Relaxed structures: MgHgS2

The outermost plane of Hg on both faces of a (010) film of MgHgS2 was replaced by Zn, Cd or Pb. The film has 20 atoms in its cell. They relaxed, at the in-plane lattice that an earlier step gave it.

A (010) film of MgHgS2, about 9 Å thick (on the ordered crystal's own axes), relaxed in PBEsol (GPAW):
20
Lattice="7.0409 -0.0009 0 -2.8289 6.5091 0 0 0 20.5519" pbc="T T F"
S 4.282 4.534 6.271
S 0.926 1.3 6.373
Hg 2.521 3.026 6.546
Mg -0.986 2.924 6.929
Mg 4.041 6.164 8.17
S 0.265 4.387 8.417
Hg 2.787 0.347 8.463
S 5.077 1.324 8.462
S 1.202 1.293 10.276
Mg -1.167 2.995 10.276
Hg 2.026 3.674 10.276
S 4.138 4.802 10.276
Hg 2.787 0.347 12.089
S 5.077 1.324 12.09
S 0.265 4.387 12.135
Mg 4.041 6.164 12.381
Mg -0.986 2.924 13.623
Hg 2.521 3.026 14.006
S 0.926 1.3 14.179
S 4.282 4.534 14.281

A (010) film of MgHgS2, about 9 Å thick (on the ordered crystal's own axes), relaxed in PBEsol+U (our DFT code):
20
Lattice="7.0409 -0.0009 0 -2.8289 6.5091 0 0 0 20.5519" pbc="T T F"
S 4.259 4.521 6.275
S 0.904 1.314 6.367
Hg 2.522 2.998 6.546
Mg -0.993 2.931 6.917
Mg 4.058 6.178 8.155
S 0.253 4.379 8.429
Hg 2.829 0.323 8.521
S 5.086 1.333 8.466
S 1.226 1.299 10.276
Mg -1.19 3.027 10.276
Hg 2.036 3.666 10.276
S 4.116 4.829 10.276
Hg 2.829 0.323 12.031
S 5.086 1.333 12.086
S 0.253 4.379 12.123
Mg 4.058 6.178 12.396
Mg -0.993 2.931 13.635
Hg 2.522 2.998 14.006
S 0.904 1.314 14.185
S 4.259 4.521 14.277

A (010) film of MgHgS2, about 9 Å thick (on the ordered crystal's own axes), relaxed in r2SCAN (our DFT code):
20
Lattice="7.0409 -0.0009 0 -2.8289 6.5091 0 0 0 20.5519" pbc="T T F"
S 0.799 1.344 6.23
S 4.202 4.522 6.24
Hg 2.475 2.964 6.438
Mg -1.026 2.967 6.837
Mg 4.053 6.252 8.067
S 0.259 4.297 8.425
S 5.096 1.411 8.464
Hg 2.964 0.206 8.587
S 1.286 1.261 10.276
Mg -1.207 3.133 10.276
Hg 2.218 3.506 10.276
S 4.088 4.949 10.276
Hg 2.964 0.206 11.965
S 5.096 1.411 12.088
S 0.259 4.297 12.127
Mg 4.053 6.252 12.485
Mg -1.026 2.967 13.715
Hg 2.475 2.964 14.114
S 0.799 1.344 14.322
S 4.202 4.522 14.312

A (010) film of MgHgS2, about 9 Å thick (on the ordered crystal's own axes), with Zn for the outermost Hg, relaxed in PBEsol (GPAW):
20
Lattice="7.0409 -0.0009 0 -2.8289 6.5091 0 0 0 21.0035" pbc="T T F"
S 3.691 4.514 6.639
S 1.316 1.174 6.653
Zn 1.967 3.248 7.248
Mg 5.518 3.199 7.331
Hg 3.022 0.285 8.199
Mg 4.171 6.287 8.325
S 0.312 4.281 8.508
S 5.182 1.332 8.751
S 1.331 1.245 10.502
Mg -0.738 2.911 10.502
Hg 2.745 3.155 10.502
S 4.414 4.823 10.502
S 5.182 1.332 12.252
S 0.312 4.281 12.495
Mg 4.171 6.287 12.679
Hg 3.022 0.285 12.805
Mg 5.518 3.199 13.672
Zn 1.967 3.248 13.755
S 1.316 1.174 14.351
S 3.691 4.514 14.364

A (010) film of MgHgS2, about 9 Å thick (on the ordered crystal's own axes), with Zn for the outermost Hg, relaxed in PBEsol+U (our DFT code):
20
Lattice="7.0409 -0.0009 0 -2.8289 6.5091 0 0 0 21.0035" pbc="T T F"
S 1.337 1.166 6.65
S 3.68 4.543 6.646
Mg 5.487 3.22 7.349
Zn 1.962 3.255 7.253
Hg 3.066 0.272 8.121
Mg 4.2 6.301 8.347
S 0.299 4.286 8.502
S 5.184 1.326 8.743
S 1.283 1.239 10.502
Mg -0.737 2.913 10.502
Hg 2.74 3.103 10.502
S 4.392 4.78 10.502
S 5.184 1.326 12.261
S 0.299 4.286 12.501
Mg 4.2 6.301 12.657
Hg 3.066 0.272 12.883
Mg 5.487 3.22 13.654
Zn 1.962 3.255 13.751
S 1.337 1.166 14.354
S 3.68 4.543 14.358

A (010) film of MgHgS2, about 9 Å thick (on the ordered crystal's own axes), with Zn for the outermost Hg, relaxed in r2SCAN (our DFT code):
20
Lattice="7.0409 -0.0009 0 -2.8289 6.5091 0 0 0 21.0035" pbc="T T F"
S 1.32 1.175 6.602
S 3.685 4.54 6.641
Zn 1.955 3.258 7.198
Mg 5.498 3.21 7.303
Hg 3.099 0.265 8.004
Mg 4.208 6.309 8.349
S 0.294 4.28 8.455
S 5.186 1.332 8.712
S 1.243 1.255 10.502
Mg -0.743 2.93 10.502
Hg 2.742 3.078 10.502
S 4.377 4.772 10.502
S 5.186 1.332 12.291
S 0.294 4.28 12.549
Mg 4.208 6.309 12.655
Hg 3.099 0.265 13
Mg 5.498 3.21 13.7
Zn 1.955 3.258 13.805
S 1.32 1.175 14.401
S 3.685 4.54 14.363

A (010) film of MgHgS2, about 9 Å thick (on the ordered crystal's own axes), with Cd for the outermost Hg, relaxed in PBEsol (GPAW):
20
Lattice="7.0409 -0.0009 0 -2.8289 6.5091 0 0 0 21.0035" pbc="T T F"
S 4.247 4.456 6.541
S 1.029 1.29 6.641
Cd 2.234 3.358 7.138
Mg -1.042 2.87 7.202
Mg 4.096 6.133 8.347
Hg 2.763 0.436 8.44
S 0.321 4.402 8.609
S 5.096 1.233 8.711
S 1.22 1.26 10.502
Mg -1.092 2.846 10.502
Hg 2.162 3.56 10.502
S 4.248 4.754 10.502
S 5.096 1.233 12.293
S 0.321 4.402 12.395
Hg 2.763 0.436 12.564
Mg 4.096 6.133 12.657
Mg -1.042 2.87 13.802
Cd 2.234 3.358 13.865
S 1.029 1.29 14.362
S 4.247 4.456 14.463

A (010) film of MgHgS2, about 9 Å thick (on the ordered crystal's own axes), with Cd for the outermost Hg, relaxed in PBEsol+U (our DFT code):
20
Lattice="7.0409 -0.0009 0 -2.8289 6.5091 0 0 0 21.0035" pbc="T T F"
S 4.235 4.464 6.541
S 1.033 1.285 6.651
Mg -1.053 2.888 7.213
Cd 2.229 3.36 7.15
Mg 4.082 6.149 8.338
Hg 2.765 0.409 8.414
S 0.324 4.398 8.623
S 5.08 1.245 8.713
S 1.215 1.264 10.502
Mg -1.07 2.866 10.502
Hg 2.248 3.475 10.502
S 4.245 4.774 10.502
S 5.08 1.245 12.29
S 0.324 4.398 12.38
Hg 2.765 0.409 12.589
Mg 4.082 6.149 12.666
Mg -1.053 2.888 13.791
Cd 2.229 3.36 13.853
S 1.033 1.285 14.352
S 4.235 4.464 14.462

A (010) film of MgHgS2, about 9 Å thick (on the ordered crystal's own axes), with Cd for the outermost Hg, relaxed in r2SCAN (our DFT code):
20
Lattice="7.0409 -0.0009 0 -2.8289 6.5091 0 0 0 21.0035" pbc="T T F"
S 4.208 4.495 6.513
S 1.02 1.291 6.571
Cd 2.173 3.412 7.085
Mg -1.1 2.929 7.2
Hg 2.8 0.371 8.153
Mg 4.078 6.18 8.33
S 0.311 4.396 8.584
S 5.065 1.265 8.692
S 1.131 1.254 10.502
Mg -0.964 2.898 10.502
Hg 2.497 3.193 10.502
S 4.251 4.758 10.502
S 5.065 1.265 12.311
S 0.311 4.396 12.42
Mg 4.078 6.18 12.674
Hg 2.8 0.371 12.85
Mg -1.1 2.929 13.803
Cd 2.173 3.412 13.918
S 1.02 1.291 14.432
S 4.208 4.495 14.49

A (010) film of MgHgS2, about 9 Å thick (on the ordered crystal's own axes), with Pb for the outermost Hg, relaxed in PBEsol (GPAW):
20
Lattice="7.0409 -0.0009 0 -2.8289 6.5091 0 0 0 21.0035" pbc="T T F"
S 0.365 1.908 5.556
S 3.803 4.411 6.018
Mg -1.269 3.24 6.785
Mg 6.696 0.079 6.974
Pb 2.236 2.656 7.267
S 0.276 4.155 8.516
S 5.436 1.44 8.564
Hg 0.692 6.499 8.905
S 1.671 0.934 10.502
Mg -1.054 3.141 10.502
Hg 2.731 3.079 10.502
S 4.206 4.846 10.502
Hg 0.692 6.499 12.099
S 5.436 1.44 12.439
S 0.276 4.155 12.487
Pb 2.236 2.656 13.737
Mg 6.696 0.079 14.03
Mg -1.269 3.24 14.219
S 3.803 4.411 14.986
S 0.365 1.908 15.447

A (010) film of MgHgS2, about 9 Å thick (on the ordered crystal's own axes), with Pb for the outermost Hg, relaxed in PBEsol+U (our DFT code):
20
Lattice="7.0409 -0.0009 0 -2.8289 6.5091 0 0 0 21.0035" pbc="T T F"
S 0.373 1.907 5.565
S 3.801 4.427 6.026
Mg -1.267 3.252 6.762
Mg 6.702 0.089 6.989
Pb 2.242 2.662 7.285
S 0.252 4.152 8.524
S 5.425 1.461 8.562
Hg 0.754 6.461 8.907
S 1.712 0.887 10.502
Hg 2.718 3.04 10.502
Mg -1.097 3.177 10.502
S 4.131 4.849 10.502
Hg 0.754 6.461 12.096
S 5.425 1.461 12.441
S 0.252 4.152 12.48
Pb 2.242 2.662 13.718
Mg 6.702 0.089 14.014
Mg -1.267 3.252 14.242
S 3.801 4.427 14.978
S 0.373 1.907 15.438

A (010) film of MgHgS2, about 9 Å thick (on the ordered crystal's own axes), with Pb for the outermost Hg, relaxed in r2SCAN (our DFT code):
20
Lattice="7.0409 -0.0009 0 -2.8289 6.5091 0 0 0 21.0035" pbc="T T F"
S 0.267 2.052 5.392
S 3.764 4.45 5.986
Mg 6.595 0.186 6.717
Mg -1.292 3.328 6.755
Pb 2.195 2.611 7.144
S 5.49 1.449 8.494
S 0.292 4.105 8.505
Hg 0.878 6.397 8.877
S 1.805 0.775 10.502
Hg 2.767 2.928 10.502
Mg -1.058 3.153 10.502
S 4.134 4.763 10.502
Hg 0.878 6.397 12.126
S 5.49 1.449 12.509
S 0.292 4.105 12.499
Pb 2.195 2.611 13.86
Mg -1.292 3.328 14.248
Mg 6.595 0.186 14.286
S 3.764 4.45 15.018
S 0.267 2.052 15.611
